AgInSn2 (P-6m2)

This crystal was built from AuInSn2 (P-6m2; itself made from AuSn by substitution) by replacing Au by Ag.

The geometry is from r2SCAN (VASP, 500 eV cutoff) under symmetry constraints. Values from PBEsol (VASP), the machine-learned potential MACE-MPA-0 and WC (GPAW) follow a separate relaxation.

Computing times, on virtual CPUs of a shared Intel Xeon server
Method | k-points | One run
r2SCAN (VASP) | 10×10×3 | not given
r2SCAN (GPAW) | 10×10×3 | 8.2 min on 8 CPUs
PBEsol (VASP) | 10×10×3 | not given
WC (GPAW) | 10×10×3 | 2.9 min on 2 CPUs
r2SCAN+rVV10 (VASP) | 10×10×3 | not given
MACE-MPA-0 | n/a | under 1 s on 1 CPU
One run is the wall time to compute the 8-atom cell from scratch, at fixed geometry with those k-points, plus any analysis of its bands, orbitals and charges, which differs between methods.

The density of states is a broadened average over interpolated bands, and can be 20% or more from the value at the Fermi level itself.

data_AgInSn2
_symmetry_space_group_name_H-M 'P-6m2'
_symmetry_Int_Tables_number 187
_cell_length_a 4.515
_cell_length_b 4.515
_cell_length_c 11.785
_cell_angle_alpha 90
_cell_angle_beta 90
_cell_angle_gamma 120
loop_
_atom_site_label
_atom_site_fract_x
_atom_site_fract_y
_atom_site_fract_z
In1 0 0 0.1362
Sn1 0.6667 0.3333 0
Sn2 0.3333 0.6667 0.2825
Sn3 0.6667 0.3333 0.5
Ag1 0 0 0.3824

Property | r2SCAN | PBEsol | MACE-MPA-0 | WC
Formation energy (eV/atom) | 0.117 | 0.045 | 0.056 | 0.042
Volume per atom (Å³) | 26.01 | 25.37 | 27.07 | 25.31
Bulk modulus (GPa) | n/a | n/a | 42 | n/a
Density of states at E_F (states/eV per atom) | 0.41 | 0.43 | n/a | 0.43

It has no band gap in r2SCAN. With 13×13×4 k-points in place of 10×10×3, r2SCAN gives a density of states at E_F of 0.46 states/eV per atom.

At 0 K, MACE-MPA-0 finds no imaginary vibration in a supercell of 32 atoms. In r2SCAN it is unstable against its elements.